Computed properties of Zr2Ni4GaSb (P-3m1)

The starting structure is a calculated one from the Open Quantum Materials Database.

Our DFT code relaxed the cell in r2SCAN, with our DFT code's soft PAW datasets, plane waves to 500 eV, Gaussian smearing of 0.1 eV. That geometry also served for the hybrid HSE06 (our DFT code) and the hybrid HSE03+SOC (our DFT code). A copy was also relaxed with PBEsol (our DFT code).

Computing times, on virtual CPUs of a shared AMD EPYC server
Method | k-points | One run
r2SCAN (our DFT code) | 11×11×5 | 63 s on 1 CPU
r2SCAN (VASP) | 11×11×5 | not given
PBEsol (our DFT code) | 11×11×5 | 42 s on 1 CPU
mTASK (VASP) | 11×11×5 | not given
r2SCAN (our DFT code, second run) | 11×11×5 | 30 s on 1 CPU
HSE06 (our DFT code) | 10×10×5 | 60 s on 8 CPUs
HSE03+SOC (our DFT code) | 10×10×5 | 3 min on 16 CPUs
PBEsol+DMFT (w2dynamics) | 10×10×4 | not given
One run is the wall time to compute the 8-atom cell from scratch, at fixed geometry with those k-points, plus any analysis of its bands, orbitals and charges, which differs between methods. DMFT's k-points and times are for primitive cells, which can have fewer atoms, and one run covers its bands and all the iterations of its loop.

The properties listed below are for a state with no moment on Ni. HSE06 tends to make a metal's bands too wide and its moments too large, so a GGA is often nearer to measurement. HSE03+SOC tends to make a metal's bands too wide and its moments too large, so a GGA is often nearer to measurement. HSE03 is the screened hybrid HSE with about the range that was first printed for it, which is shorter than HSE06's. The density of states is a broadened average over interpolated bands, and can be 20% or more from the value at the Fermi level itself.

{"space_group": "P-3m1 (No. 164)", "abc_angstrom": [4.134, 4.134, 8.176], "angles": [90, 90, 120], "sites": [["Ni", "2d", 0.3333, 0.6667, 0.4008], ["Ni", "2d", 0.3333, 0.6667, 0.0809], ["Ga", "1a", 0, 0, 0], ["Zr", "2d", 0.6667, 0.3333, 0.24], ["Sb", "1b", 0, 0, 0.5]]}

Property | Method and value
Formation energy (eV/atom) | r2SCAN gives −0.600, PBEsol gives −0.619
Volume per atom (Å³) | r2SCAN gives 15.12, PBEsol gives 14.86
Bulk modulus (GPa) | PBEsol gives 166
Density of states at E_F (states/eV per atom) | r2SCAN gives 0.51, HSE06 gives 0.40, PBEsol gives 0.55, HSE03+SOC gives 0.44
Shear modulus (GPa) | PBEsol gives 73
Debye temperature from elasticity (K) | PBEsol gives 396
Highest phonon at Γ (cm⁻¹) | PBEsol gives 249

It has no band gap in r2SCAN, and the states at the Fermi level are mainly Ni d and Zr d. It has none in HSE06 or HSE03+SOC either. Dynamical mean-field theory (PBEsol+DMFT in w2dynamics; U = 8.5 eV and J = 0.93 eV on Ni d; a static U of 2 eV on Sb p) describes the paramagnet at 600 K. Such results depend on U and J, and some true Mott insulators stay metals. The paramagnet is a Fermi liquid. It has a mass enhancement of 1.2 and no large unscreened d moment.

At 0 K, PBEsol finds no imaginary vibration at the zone centre.